Crystal record: NaTlAg2Te2 (P-3m1)

This crystal was modelled from NaTlAu2Te2 (P-3m1) by replacing Au by Ag.

VASP relaxed the cell in r2SCAN, with PBE PAW potentials (Na_pv, Ag, Te, Tl_d), a 500 eV cutoff, Gaussian smearing of 0.02 eV. That geometry also served for the hybrid HSE06 (VASP). A copy was also relaxed with PBEsol (VASP) and the machine-learned potential PET-OMAD-S.

Computing times, on virtual CPUs of a shared Intel Xeon server
Method | k-points | One run
r2SCAN (VASP) | 7×7×3 | not given
r2SCAN (GPAW) | 7×7×3 | 3.1 min on 2 CPUs
PBEsol (VASP) | 7×7×3 | not given
rSCAN (GPAW) | 7×7×3 | 2.9 min on 2 CPUs
TM (VASP) | 7×7×3 | not given
HSE06 (VASP) | 4×4×2 | not given
B1WC (VASP) | 4×4×2 | not given
PET-OMAD-S | n/a | under 1 s on 1 CPU
One run is the wall time to compute the 6-atom cell from scratch, at fixed geometry with those k-points, plus any analysis of its bands, orbitals and charges, which differs between methods.

Spin-orbit coupling is left out of the properties listed below, though the crystal holds Te and Tl.

Trigonal, P-3m1 (No. 164), with a = 4.772 Å, c = 8.626 Å
Na 1a (0, 0, 0)
Te 2d (2/3, 1/3, 0.230)
Ag 2d (1/3, 2/3, 0.232)
Tl 1b (0, 0, 1/2)

Property | Method and value
Band gap (eV) | r2SCAN gives 0.68, HSE06 gives 1.06, PBEsol gives 0.21
Formation energy (eV/atom) | r2SCAN gives −0.445, PBEsol gives −0.316, PET-OMAD-S gives −0.300
Volume per atom (Å³) | r2SCAN gives 28.36, PBEsol gives 27.01, PET-OMAD-S gives 26.87
Bulk modulus (GPa) | PBEsol gives 33, PET-OMAD-S gives 32
Harmonic-mean electron mass (m_e) | r2SCAN gives 0.088
Shear modulus (GPa) | PBEsol gives 14, PET-OMAD-S gives 15
Debye temperature from elasticity (K) | PBEsol gives 158, PET-OMAD-S gives 158
Highest TO phonon at Γ (cm⁻¹) | PBEsol gives 149, PET-OMAD-S gives 150

In r2SCAN the gap is nearly direct; the valence edge is mainly Te p and Ag d; the conduction edge is mainly Ag s and Te s.

At 0 K, PBEsol finds a vibration that is very soft or unstable.